Cr2Ti3O8 (C2/m)

Cr2Ti3O8 was built from Cu2Ti3O8 (C2/m) by replacing Cu by Cr.

The geometry is from r2SCAN (VASP, 520 eV cutoff) under symmetry constraints. Values from PBEsol (VASP) follow a separate relaxation.

Computing times, on virtual CPUs of a shared Intel Xeon server
Method | k-points | One run
r2SCAN (VASP) | 6×6×6 | not given
PBEsol (VASP) | 6×6×6 | not given
PBEsol+DMFT (w2dynamics) | 8×8×8 | 14 min on 16 CPUs
One run is the wall time to compute the 13-atom cell from scratch, at fixed geometry with those k-points, plus any analysis of its bands, orbitals and charges, which differs between methods. DMFT's k-points and times are for primitive cells, which can have fewer atoms, and one run covers its bands and all the iterations of its loop.

The spins were started parallel, and another order may lie lower.

Method | Band gap (eV) | Formation energy (eV/atom) | Spin moment per atom (μB) | Volume per atom (Å³)
r2SCAN | 0.12 | −2.867 | 0.46 | 10.39
PBEsol | 0.00 | −2.608 | 0.44 | 10.10

The r2SCAN gap is so narrow that the bands may be crossed or inverted. The machine-learned potential SevenNet-l3i5 has no result, as it relaxes the crystal to another structure. Dynamical mean-field theory (PBEsol+DMFT in w2dynamics; U = 5.7 eV and J = 0.7 eV on Cr d; U = 4.6 eV and J = 0.57 eV on Ti d; a static U of 8 eV on O p) describes the paramagnet at 600 K. Such results depend on U and J, and some true Mott insulators stay metals. The paramagnet is a bad metal, in which d electrons of Cr scatter too strongly to form quasiparticles, so it has no mass enhancement. It has unscreened d moments of up to 2.8 μB. These are doubtful, since the loop parted the Ti sites' d counts by 0.3 electrons, which may be an artefact of its fixed density.

Monoclinic, C2/m (No. 12), with a = 9.231 Å, b = 5.902 Å, c = 4.960 Å, β = 90.7°
O 4i (0.114, 0, 0.329), 4i (0.606, 0, 0.318), 8j (0.368, 0.266, 0.167)
Ti 2a (0, 0, 0), 4h (0, 0.266, 1/2)
Cr 4i (0.729, 0, 0.005)